Relaxed structures: ScNi4Cu

In ScNi4Cu, every Cu atom was replaced by Li, Co or Zn. Each began in the structure of ScNi4Cu, and the atoms and the lattice relaxed within its symmetry.

ScNi4Cu (F-43m), relaxed in PBEsol (VASP):
{"group": "F-43m", "cell": {"a": 6.621}, "sites": [["Cu", "4c", 0.25, 0.25, 0.25], ["Ni", "16e", 0.1244, 0.1244, 0.6244], ["Sc", "4a", 0, 0, 0]]}

ScNi4Cu (F-43m), relaxed in OFR2 (VASP):
{"group": "F-43m", "cell": {"a": 6.624}, "sites": [["Cu", "4c", 0.25, 0.25, 0.25], ["Ni", "16e", 0.1243, 0.1243, 0.6243], ["Sc", "4a", 0, 0, 0]]}

ScNi4Li (F-43m), relaxed in r2SCAN (VASP):
{"group": "F-43m", "cell": {"a": 6.706}, "sites": [["Li", "4c", 0.25, 0.25, 0.25], ["Ni", "16e", 0.1245, 0.1245, 0.6245], ["Sc", "4a", 0, 0, 0]]}

ScNi4Li (F-43m), relaxed in OFR2 (VASP):
{"group": "F-43m", "cell": {"a": 6.683}, "sites": [["Li", "4c", 0.25, 0.25, 0.25], ["Ni", "16e", 0.1246, 0.1246, 0.6246], ["Sc", "4a", 0, 0, 0]]}

ScNi4Co (F-43m), spin-polarized, relaxed in r2SCAN (VASP):
{"group": "F-43m", "cell": {"a": 6.661}, "sites": [["Co", "4c", 0.25, 0.25, 0.25], ["Ni", "16e", 0.1244, 0.1244, 0.6244], ["Sc", "4a", 0, 0, 0]]}

ScNi4Co (F-43m), spin-polarized, relaxed in OFR2 (VASP):
{"group": "F-43m", "cell": {"a": 6.619}, "sites": [["Co", "4c", 0.25, 0.25, 0.25], ["Ni", "16e", 0.1244, 0.1244, 0.6244], ["Sc", "4a", 0, 0, 0]]}

ScNi4Zn (F-43m), relaxed in PBEsol (VASP):
{"group": "F-43m", "cell": {"a": 6.663}, "sites": [["Ni", "16e", 0.1242, 0.1242, 0.6242], ["Sc", "4a", 0, 0, 0], ["Zn", "4c", 0.25, 0.25, 0.25]]}

ScNi4Zn (F-43m), relaxed in OFR2 (VASP):
{"group": "F-43m", "cell": {"a": 6.666}, "sites": [["Ni", "16e", 0.1242, 0.1242, 0.6242], ["Sc", "4a", 0, 0, 0], ["Zn", "4c", 0.25, 0.25, 0.25]]}

ScNi4Li (F-43m), held on the lattice of ScNi4Cu, relaxed in PBEsol (VASP):
{"group": "F-43m", "cell": {"a": 6.621}, "sites": [["Li", "4c", 0.25, 0.25, 0.25], ["Ni", "16e", 0.1246, 0.1246, 0.6246], ["Sc", "4a", 0, 0, 0]]}

ScNi4Li (F-43m), held on the lattice of ScNi4Cu, relaxed in r2SCAN (VASP):
{"group": "F-43m", "cell": {"a": 6.652}, "sites": [["Li", "4c", 0.25, 0.25, 0.25], ["Ni", "16e", 0.1245, 0.1245, 0.6245], ["Sc", "4a", 0, 0, 0]]}

ScNi4Li (F-43m), held on the lattice of ScNi4Cu, relaxed in OFR2 (VASP):
{"group": "F-43m", "cell": {"a": 6.624}, "sites": [["Li", "4c", 0.25, 0.25, 0.25], ["Ni", "16e", 0.1245, 0.1245, 0.6245], ["Sc", "4a", 0, 0, 0]]}
